Relaxed structures: HfTiGe2Si2

In HfTiGe2Si2, a fraction x of the Hf atoms was replaced by Zr. Every composition used one cell of 12 atoms with 2 of these sites, and the atoms and the lattice relaxed.

HfZrTi2Ge4Si4 (C2), relaxed in r2SCAN (VASP):
{"group": "C2", "cell": {"a": 8.848, "b": 8.637, "c": 5.038, "beta": 90.07}, "sites": [["Ge", "2a", 0, 0.839, 0], ["Ge", "2b", 0, 0.3372, 0.5], ["Ge", "4c", 0.2492, 0.0913, 0.2509], ["Hf", "2b", 0, 0.999, 0.5], ["Si", "2a", 0, 0.1615, 0], ["Si", "2b", 0, 0.6644, 0.5], ["Si", "4c", 0.2492, 0.91, 0.7489], ["Ti", "4c", 0.25, 0.2487, 0.7499], ["Zr", "2a", 0, 0.499, 0]]}

HfZrTi2Ge4Si4 (C2), relaxed in PBE (VASP):
{"group": "C2", "cell": {"a": 8.904, "b": 8.664, "c": 5.065, "beta": 90.07}, "sites": [["Ge", "2a", 0, 0.8376, 0], ["Ge", "2b", 0, 0.3365, 0.5], ["Ge", "4c", 0.2495, 0.0904, 0.2506], ["Hf", "2b", 0, 0.9986, 0.5], ["Si", "2a", 0, 0.163, 0], ["Si", "2b", 0, 0.6649, 0.5], ["Si", "4c", 0.2495, 0.9117, 0.7492], ["Ti", "4c", 0.25, 0.2483, 0.7499], ["Zr", "2a", 0, 0.4987, 0]]}

ZrTiGe2Si2 (C2), relaxed in r2SCAN (VASP):
{"group": "C2", "cell": {"a": 5.055, "b": 8.664, "c": 5.103, "beta": 119.62}, "sites": [["Ge", "2a", 0, 0.8418, 0], ["Ge", "2b", 0, 0.5883, 0.5], ["Si", "2a", 0, 0.1595, 0], ["Si", "2b", 0, 0.9127, 0.5], ["Ti", "2a", 0, 0.4987, 0], ["Zr", "2b", 0, 0.249, 0.5]]}

ZrTiGe2Si2 (C2), relaxed in PBE (VASP):
{"group": "C2", "cell": {"a": 5.078, "b": 8.684, "c": 5.131, "beta": 119.59}, "sites": [["Ge", "2a", 0, 0.8406, 0], ["Ge", "2b", 0, 0.5871, 0.5], ["Si", "2a", 0, 0.1615, 0], ["Si", "2b", 0, 0.9138, 0.5], ["Ti", "2a", 0, 0.4983, 0], ["Zr", "2b", 0, 0.2487, 0.5]]}
